Relaxed structures: PdNiAu6

Films of PdNiAu6 with (100) faces were cut to different thicknesses. Each has the bulk's composition, and bare surfaces. Indices refer to the conventional cell of the ordered crystal (I4/mmm). On the tetragonal axes of the simpler crystal in which Ni and Pd aren't told apart, (100) is of the type {110}. The in-plane lattice was held at the bulk's, and all atoms relaxed.

The (100) surface of PdNiAu6 (I4/mmm), 4.0 Å film, spin-polarized, relaxed in PBEsol:
16
Lattice="15.6554 0 0 0 4.0288 0 0 0 15.0144" pbc="T T F"
Au 1.988 0 6.366
Au 13.668 0 6.366
Pd 0 2.014 6.358
Au 3.985 2.014 6.497
Au 11.67 2.014 6.497
Au 6.039 0 6.622
Au 9.616 0 6.622
Ni 7.828 2.014 6.986
Ni 0 0 8.028
Au 1.788 2.014 8.393
Au 13.867 2.014 8.393
Au 3.843 0 8.517
Au 11.813 0 8.517
Au 5.84 2.014 8.649
Au 9.816 2.014 8.649
Pd 7.828 0 8.656

The (100) surface of PdNiAu6 (I4/mmm), 4.0 Å film, spin-polarized, relaxed in r2SCAN (doubtful):
16
Lattice="15.492 0 0 0 4.1073 0 0 0 15.0144" pbc="T T F"
Au 1.991 0 6.376
Au 13.501 0 6.376
Au 3.935 2.054 6.424
Au 11.557 2.054 6.424
Pd 0 2.054 6.453
Au 5.916 0 6.563
Au 9.576 0 6.563
Ni 7.746 2.054 6.929
Ni 0 0 8.086
Au 1.83 2.054 8.451
Au 13.662 2.054 8.451
Au 3.811 0 8.59
Pd 7.746 0 8.561
Au 11.681 0 8.59
Au 5.755 2.054 8.639
Au 9.737 2.054 8.639

The (100) surface of PdNiAu6 (I4/mmm), 6.0 Å film, spin-polarized, relaxed in PBEsol:
24
Lattice="15.6554 0 0 0 4.0288 0 0 0 17.0288" pbc="T T F"
Au 6.049 0 6.443
Au 9.607 0 6.443
Au 1.892 0 6.541
Au 13.763 0 6.541
Au 3.961 2.014 6.474
Au 11.694 2.014 6.474
Pd 0 2.014 6.624
Ni 7.828 2.014 6.722
Ni 0 0 8.514
Au 3.978 0 8.514
Pd 7.828 0 8.514
Au 11.678 0 8.514
Au 1.93 2.014 8.514
Au 5.944 2.014 8.514
Au 9.712 2.014 8.514
Au 13.725 2.014 8.514
Ni 7.828 2.014 10.307
Pd 0 2.014 10.405
Au 1.892 0 10.488
Au 13.763 0 10.488
Au 6.049 0 10.586
Au 9.607 0 10.586
Au 3.961 2.014 10.555
Au 11.694 2.014 10.555

The (100) surface of PdNiAu6 (I4/mmm), 6.0 Å film, spin-polarized, relaxed in r2SCAN (doubtful):
24
Lattice="15.492 0 0 0 4.1073 0 0 0 17.0288" pbc="T T F"
Au 5.982 0 6.396
Au 9.51 0 6.396
Au 1.849 0 6.499
Au 13.643 0 6.499
Pd 0 2.054 6.535
Au 3.914 2.054 6.452
Au 11.578 2.054 6.452
Ni 7.746 2.054 6.657
Ni 0 0 8.514
Au 3.924 0 8.514
Pd 7.746 0 8.514
Au 11.568 0 8.514
Au 1.876 2.054 8.514
Au 5.904 2.054 8.514
Au 9.588 2.054 8.514
Au 13.616 2.054 8.514
Ni 7.746 2.054 10.372
Au 1.849 0 10.53
Au 13.643 0 10.53
Pd 0 2.054 10.494
Au 5.982 0 10.633
Au 9.51 0 10.633
Au 3.914 2.054 10.577
Au 11.578 2.054 10.577

The (100) surface of PdNiAu6 (I4/mmm), 8.1 Å film, relaxed in PBEsol:
32
Lattice="15.6554 0 0 0 4.0288 0 0 0 19.0432" pbc="T T F"
Au 1.93 0 6.476
Au 6.095 0 6.53
Au 9.561 0 6.53
Au 13.726 0 6.476
Pd 0 2.014 6.494
Au 4.016 2.014 6.488
Au 11.639 2.014 6.488
Ni 7.828 2.014 6.817
Ni 0 0 8.385
Au 1.877 2.014 8.425
Au 13.778 2.014 8.425
Au 3.969 0 8.49
Au 11.686 0 8.49
Pd 7.828 0 8.643
Au 5.976 2.014 8.612
Au 9.68 2.014 8.612
Au 1.852 0 10.431
Au 13.803 0 10.431
Pd 0 2.014 10.401
Au 5.95 0 10.618
Au 9.705 0 10.618
Au 3.859 2.014 10.553
Au 11.797 2.014 10.553
Ni 7.828 2.014 10.659
Ni 0 0 12.226
Pd 7.828 0 12.549
Au 1.733 2.014 12.513
Au 13.922 2.014 12.513
Au 3.811 0 12.555
Au 11.844 0 12.555
Au 5.898 2.014 12.567
Au 9.758 2.014 12.567

The (100) surface of PdNiAu6 (I4/mmm), 8.1 Å film, relaxed in r2SCAN:
32
Lattice="15.492 0 0 0 4.1073 0 0 0 19.0432" pbc="T T F"
Au 1.909 0 6.424
Au 13.583 0 6.424
Pd 0 2.054 6.398
Au 6.071 0 6.471
Au 9.421 0 6.471
Au 4.002 2.054 6.45
Au 11.49 2.054 6.45
Ni 7.746 2.054 6.774
Ni 0 0 8.339
Au 1.843 2.054 8.385
Au 13.649 2.054 8.385
Au 3.944 0 8.474
Au 11.548 0 8.474
Pd 7.746 0 8.639
Au 5.93 2.054 8.624
Au 9.562 2.054 8.624
Au 1.816 0 10.419
Au 13.676 0 10.419
Pd 0 2.054 10.404
Au 3.802 2.054 10.569
Au 11.69 2.054 10.569
Au 5.903 0 10.658
Au 9.589 0 10.658
Ni 7.746 2.054 10.704
Ni 0 0 12.269
Au 3.744 0 12.593
Pd 7.746 0 12.645
Au 11.748 0 12.593
Au 1.675 2.054 12.572
Au 5.837 2.054 12.619
Au 9.655 2.054 12.619
Au 13.817 2.054 12.572

The (100) surface of PdNiAu6 (I4/mmm), 10.1 Å film, relaxed in PBEsol:
40
Lattice="15.6554 0 0 0 4.0288 0 0 0 21.0577" pbc="T T F"
Au 1.883 0 6.518
Au 6.055 0 6.482
Au 9.6 0 6.482
Au 13.772 0 6.518
Pd 0 2.014 6.534
Au 3.955 2.014 6.485
Au 11.701 2.014 6.485
Ni 7.828 2.014 6.766
Ni 0 0 8.483
Au 3.922 0 8.488
Au 11.734 0 8.488
Au 1.837 2.014 8.504
Au 5.951 2.014 8.544
Au 9.704 2.014 8.544
Au 13.819 2.014 8.504
Pd 7.828 0 8.556
Au 1.821 0 10.529
Au 5.959 0 10.529
Au 9.697 0 10.529
Au 13.834 0 10.529
Pd 0 2.014 10.529
Au 3.864 2.014 10.529
Ni 7.828 2.014 10.529
Au 11.791 2.014 10.529
Pd 7.828 0 12.502
Au 5.951 2.014 12.514
Au 9.704 2.014 12.514
Ni 0 0 12.575
Au 3.922 0 12.57
Au 11.734 0 12.57
Au 1.837 2.014 12.554
Au 13.819 2.014 12.554
Ni 7.828 2.014 14.291
Au 1.883 0 14.54
Au 13.772 0 14.54
Pd 0 2.014 14.524
Au 6.055 0 14.575
Au 9.6 0 14.575
Au 3.955 2.014 14.572
Au 11.701 2.014 14.572

The (100) surface of PdNiAu6 (I4/mmm), 10.1 Å film, relaxed in r2SCAN:
40
Lattice="15.492 0 0 0 4.1073 0 0 0 21.0577" pbc="T T F"
Au 1.852 0 6.447
Au 6.03 0 6.401
Au 9.462 0 6.401
Au 13.64 0 6.447
Pd 0 2.054 6.419
Au 3.928 2.054 6.425
Au 11.564 2.054 6.425
Ni 7.746 2.054 6.689
Ni 0 0 8.443
Au 3.881 0 8.448
Au 11.611 0 8.448
Pd 7.746 0 8.531
Au 1.795 2.054 8.454
Au 5.899 2.054 8.517
Au 9.593 2.054 8.517
Au 13.697 2.054 8.454
Au 1.788 0 10.529
Au 5.892 0 10.529
Au 9.6 0 10.529
Au 13.704 0 10.529
Pd 0 2.054 10.529
Au 3.806 2.054 10.529
Ni 7.746 2.054 10.529
Au 11.686 2.054 10.529
Pd 7.746 0 12.526
Au 5.899 2.054 12.541
Au 9.593 2.054 12.541
Ni 0 0 12.615
Au 3.881 0 12.609
Au 11.611 0 12.609
Au 1.795 2.054 12.603
Au 13.697 2.054 12.603
Ni 7.746 2.054 14.369
Au 1.852 0 14.611
Au 13.64 0 14.611
Pd 0 2.054 14.638
Au 3.928 2.054 14.633
Au 11.564 2.054 14.633
Au 6.03 0 14.657
Au 9.462 0 14.657
